Crystal record: Cu2ZnSiSTe3 (Cc)

Cu2ZnSiSTe3 was modelled from Cu2ZnSiSeTe3 (Cm) by rearranging the Cu and Zn atoms into a pattern of space group Cc, then replacing Se by S.

We optimised the atoms and lattice with plane-wave HSE06 in VASP, keeping the symmetry. For comparison we relaxed it with r2SCAN (VASP) and the machine-learned potential SevenNet-0.

Computing times, on virtual CPUs of a shared AMD EPYC server
Method | k-points | One run
HSE06 (VASP) | 2×2×2 | 11 min on 16 CPUs
r2SCAN (VASP) | 4×4×3 | 5 min on 8 CPUs
TM (VASP) | 4×4×3 | 5.6 min on 4 CPUs
SevenNet-0 | n/a | under 1 s on 1 CPU
One run is the wall time to compute the 16-atom cell from scratch, at fixed geometry with those k-points, plus any analysis of its bands, orbitals and charges, which differs between methods. Semilocal runs correct the energies, forces and stresses of HSE06 (VASP) for a coarse k-mesh, and a single run's time leaves them out.

Spin-orbit coupling is left out of the properties listed below, though the crystal holds Te. The formation energy's elemental references include the S8 molecule. The HSE06 k-mesh is coarse, which can put its gap about 0.05 eV off.

data_Cu2ZnSiSTe3
_symmetry_space_group_name_H-M 'Cc'
_symmetry_Int_Tables_number 9
_cell_length_a 11.466
_cell_length_b 8.307
_cell_length_c 8.25
_cell_angle_alpha 90
_cell_angle_beta 91.13
_cell_angle_gamma 90
loop_
_atom_site_label
_atom_site_fract_x
_atom_site_fract_y
_atom_site_fract_z
Si1 0.0119 0.2385 0.2709
Cu1 0.2481 0.4712 0.4988
Zn1 0.2437 0.0191 0.5021
Cu2 0.0156 0.2423 0.7293
S1 0.1239 0.2509 0.4878
Te1 0.1321 0.2577 0.0158
Te2 0.3892 0.0044 0.755
Te3 0.379 0.5024 0.2521

At 0 K, SevenNet-0 finds no imaginary vibration at the zone centre.

Band gap (eV): HSE06 gives 1.30, r2SCAN gives 0.57
Formation energy (eV/atom): HSE06 gives −0.370, r2SCAN gives −0.308, SevenNet-0 gives −0.272
Volume per atom (Å³): HSE06 gives 24.55, r2SCAN gives 24.17, SevenNet-0 gives 24.80
Bulk modulus (GPa): SevenNet-0 gives 54

In HSE06 the gap is direct in this ordered cell; the valence edge is mainly Te p and Cu d. mBJ in the program VASP has no result, as it failed a test of convergence.